Relaxed structures: CaZnIn

In CaZnIn, one In atom in 8 was replaced by Si, Ga or Cd. All runs used one cell of 24 atoms, in which the atoms and the lattice relaxed.

CaZnIn (Pnma), relaxed in r2SCAN+D3(BJ):
{"group": "Pnma", "cell": {"a": 7.369, "b": 4.652, "c": 8.083}, "sites": [["Ca", "4c", 0.0042, 0.25, 0.7893], ["In", "4c", 0.198, 0.25, 0.4162], ["Zn", "4c", 0.2049, 0.75, 0.588]]}

Si substituting for In in CaZnIn (Pnma), 1 in 8, relaxed in r2SCAN:
24
Lattice="-7.4572 -4.6368 -0.0245 7.4572 -4.6368 0.0245 0.0272 -4.6368 8.0252" pbc="T T T"
In -2.259 -8.114 0.696
Zn 2.429 -8.114 0.659
Si -2.253 -3.478 0.704
Zn 2.23 -3.478 0.723
Ca -0.045 -5.749 1.658
Ca -0.045 -1.206 1.658
Ca 3.716 -5.856 2.314
Ca -3.741 -5.736 2.289
Zn -1.505 -3.478 3.229
Zn -1.464 -8.114 3.308
In 1.449 -8.114 3.303
In 1.478 -3.478 3.351
In -1.461 -10.431 4.692
Zn 1.514 -10.416 4.709
In -1.461 -5.797 4.692
Zn 1.514 -5.813 4.709
Ca -3.678 -8.114 5.688
Ca 3.786 -8.114 5.708
Ca 0.088 -12.751 6.374
Ca 0.009 -8.114 6.412
In 2.261 -10.406 7.33
In 2.261 -5.823 7.33
Zn -2.249 -10.345 7.384
Zn -2.249 -5.884 7.384

Si substituting for In in CaZnIn (Pnma), 1 in 8, relaxed in PBEsol:
24
Lattice="-7.3459 -4.6092 -0.0229 7.3459 -4.6092 0.0229 0.0252 -4.6092 7.957" pbc="T T T"
In -2.232 -8.066 0.686
Zn 2.389 -8.066 0.658
Si -2.225 -3.457 0.695
Zn 2.189 -3.457 0.718
Ca -0.045 -5.718 1.644
Ca -0.045 -1.196 1.644
Ca 3.66 -5.82 2.293
Ca -3.686 -5.703 2.271
Zn -1.495 -3.457 3.193
Zn -1.458 -8.066 3.28
In 1.428 -8.066 3.273
In 1.455 -3.457 3.323
In -1.439 -10.373 4.654
Zn 1.499 -10.354 4.668
In -1.439 -5.76 4.654
Zn 1.499 -5.778 4.668
Ca -3.622 -8.066 5.642
Ca 3.73 -8.066 5.659
Ca 0.085 -12.675 6.324
Ca 0.008 -8.066 6.356
Zn -2.204 -10.281 7.321
In 2.227 -10.346 7.269
Zn -2.204 -5.852 7.321
In 2.227 -5.786 7.269

Si substituting for In in CaZnIn (Pnma), 1 in 8, relaxed in r2SCAN+D3(BJ):
24
Lattice="-7.3822 -4.608 -0.0241 7.3822 -4.608 0.0241 0.0267 -4.608 7.9705" pbc="T T T"
In -2.239 -8.064 0.688
Zn 2.399 -8.064 0.66
Si -2.231 -3.456 0.697
Zn 2.201 -3.456 0.72
Ca -0.043 -5.717 1.645
Ca -0.043 -1.195 1.645
Ca 3.679 -5.817 2.301
Ca -3.703 -5.703 2.277
Zn -1.496 -3.456 3.202
Zn -1.46 -8.064 3.284
In 1.435 -8.064 3.282
In 1.463 -3.456 3.33
In -1.446 -10.368 4.659
Zn 1.504 -10.352 4.678
In -1.446 -5.76 4.659
Zn 1.504 -5.776 4.678
Ca -3.641 -8.064 5.65
Ca 3.748 -8.064 5.667
Ca 0.085 -12.672 6.335
Ca 0.008 -8.064 6.368
Zn -2.218 -10.281 7.331
In 2.238 -10.342 7.281
Zn -2.218 -5.847 7.331
In 2.238 -5.786 7.281

Ga substituting for In in CaZnIn (Pnma), 1 in 8, relaxed in r2SCAN:
24
Lattice="-7.4316 -4.6544 -0.0132 7.4316 -4.6544 0.0132 0.0146 -4.6544 8.0761" pbc="T T T"
In -2.256 -8.145 0.678
Zn 2.296 -8.145 0.691
Ga -2.252 -3.491 0.679
Zn 2.218 -3.491 0.72
Ca -0.042 -5.789 1.684
Ca -0.042 -1.193 1.684
Ca 3.709 -5.871 2.317
Ca -3.723 -5.765 2.304
Zn -1.547 -3.491 3.247
Zn -1.507 -8.145 3.325
In 1.457 -8.145 3.348
In 1.49 -3.491 3.366
In -1.459 -10.478 4.717
Zn 1.518 -10.466 4.744
In -1.459 -5.812 4.717
Zn 1.518 -5.824 4.744
Ca 3.763 -8.145 5.747
Ca -3.663 -8.145 5.758
Ca 0.054 -12.8 6.394
Ca 0.009 -8.145 6.427
In 2.25 -10.463 7.392
Zn -2.204 -10.395 7.42
Zn -2.204 -5.896 7.42
In 2.25 -5.828 7.392

Ga substituting for In in CaZnIn (Pnma), 1 in 8, relaxed in PBEsol:
24
Lattice="-7.3223 -4.6237 -0.0139 7.3223 -4.6237 0.0139 0.0152 -4.6237 8.0116" pbc="T T T"
In -2.227 -8.091 0.668
Zn 2.263 -8.091 0.691
Ga -2.228 -3.468 0.672
Zn 2.178 -3.468 0.718
Ca -0.042 -5.752 1.668
Ca -0.042 -1.184 1.668
Ca 3.653 -5.829 2.302
Ca -3.67 -5.73 2.288
Zn -1.529 -3.468 3.216
Zn -1.496 -8.091 3.296
In 1.433 -8.091 3.321
In 1.464 -3.468 3.341
In -1.435 -10.411 4.679
Zn 1.504 -10.396 4.71
In -1.435 -5.772 4.679
Zn 1.504 -5.786 4.71
Ca -3.608 -8.091 5.709
Ca 3.709 -8.091 5.697
Ca 0.056 -12.715 6.348
Ca 0.011 -8.091 6.378
In 2.221 -10.393 7.335
In 2.221 -5.789 7.335
Zn -2.162 -10.328 7.355
Zn -2.162 -5.855 7.355

Ga substituting for In in CaZnIn (Pnma), 1 in 8, relaxed in r2SCAN+D3(BJ):
24
Lattice="-7.354 -4.6252 -0.0137 7.354 -4.6252 0.0137 0.015 -4.6252 8.0235" pbc="T T T"
In -2.232 -8.094 0.67
Zn 2.268 -8.094 0.69
Ga -2.227 -3.469 0.673
Zn 2.187 -3.469 0.717
Ca -0.041 -5.753 1.672
Ca -0.041 -1.184 1.672
Ca 3.67 -5.832 2.303
Ca -3.684 -5.731 2.29
Zn -1.536 -3.469 3.224
Zn -1.501 -8.094 3.301
In 1.443 -8.094 3.328
In 1.476 -3.469 3.346
In -1.445 -10.413 4.685
Zn 1.51 -10.4 4.715
In -1.445 -5.776 4.685
Zn 1.51 -5.788 4.715
Ca -3.625 -8.094 5.72
Ca 3.724 -8.094 5.708
Ca 0.053 -12.719 6.354
Ca 0.009 -8.094 6.386
In 2.226 -10.397 7.346
In 2.226 -5.791 7.346
Zn -2.172 -10.331 7.368
Zn -2.172 -5.858 7.368

Cd substituting for In in CaZnIn (Pnma), 1 in 8, relaxed in r2SCAN:
24
Lattice="-7.4442 -4.6785 -0.0042 7.4442 -4.6785 0.0042 0.0046 -4.6785 8.1354" pbc="T T T"
In -2.237 -8.187 0.678
Zn 2.146 -8.187 0.722
Cd -2.264 -3.509 0.668
Zn 2.219 -3.509 0.717
Ca -0.038 -5.833 1.705
Ca -0.038 -1.184 1.705
Ca 3.702 -5.852 2.357
Ca -3.742 -5.845 2.353
Zn -1.519 -3.509 3.34
Zn -1.51 -8.187 3.351
In 1.479 -8.187 3.391
In 1.473 -3.509 3.387
In -1.46 -10.525 4.751
Zn 1.526 -10.53 4.787
In -1.46 -5.849 4.751
Zn 1.526 -5.844 4.787
Ca -3.679 -8.187 5.776
Ca 3.756 -8.187 5.766
Ca 0.028 -12.866 6.425
Ca 0.045 -8.187 6.441
Zn -2.22 -10.523 7.42
Zn -2.22 -5.852 7.42
In 2.271 -10.535 7.462
In 2.271 -5.84 7.462

Cd substituting for In in CaZnIn (Pnma), 1 in 8, relaxed in PBEsol:
24
Lattice="-7.3333 -4.6455 -0.0036 7.3333 -4.6455 0.0036 0.0039 -4.6455 8.0696" pbc="T T T"
In -2.207 -8.13 0.671
Zn 2.118 -8.13 0.72
Cd -2.242 -3.484 0.663
Zn 2.182 -3.484 0.716
Ca -0.04 -5.79 1.688
Ca -0.04 -1.179 1.688
Ca -3.689 -5.803 2.337
Ca 3.645 -5.811 2.34
Zn -1.498 -8.13 3.318
Zn -1.508 -3.484 3.303
In 1.448 -8.13 3.364
In 1.449 -3.484 3.362
In -1.436 -10.452 4.711
In -1.436 -5.808 4.711
Zn 1.512 -10.455 4.753
Zn 1.512 -5.804 4.753
Ca -3.622 -8.13 5.73
Ca 3.702 -8.13 5.717
Ca 0.031 -12.775 6.376
Ca 0.041 -8.13 6.396
In 2.238 -10.459 7.402
Zn -2.174 -10.446 7.358
Zn -2.174 -5.813 7.358
In 2.238 -5.8 7.402

Cd substituting for In in CaZnIn (Pnma), 1 in 8, relaxed in r2SCAN+D3(BJ):
24
Lattice="-7.3664 -4.649 -0.0043 7.3664 -4.649 0.0043 0.0047 -4.649 8.0821" pbc="T T T"
In -2.212 -8.136 0.672
Zn 2.118 -8.136 0.719
Cd -2.244 -3.487 0.663
Zn 2.189 -3.487 0.715
Ca -0.038 -5.795 1.693
Ca -0.038 -1.179 1.693
Ca -3.703 -5.808 2.338
Ca 3.663 -5.815 2.342
Zn -1.502 -8.136 3.326
Zn -1.511 -3.487 3.315
In 1.463 -8.136 3.37
In 1.458 -3.487 3.367
In -1.446 -10.459 4.718
In -1.446 -5.813 4.718
Zn 1.519 -10.464 4.758
Zn 1.519 -5.808 4.758
Ca -3.64 -8.136 5.739
Ca 3.717 -8.136 5.728
Ca 0.029 -12.785 6.383
Ca 0.043 -8.136 6.402
Zn -2.188 -10.457 7.37
In 2.247 -10.469 7.415
Zn -2.188 -5.815 7.37
In 2.247 -5.803 7.415
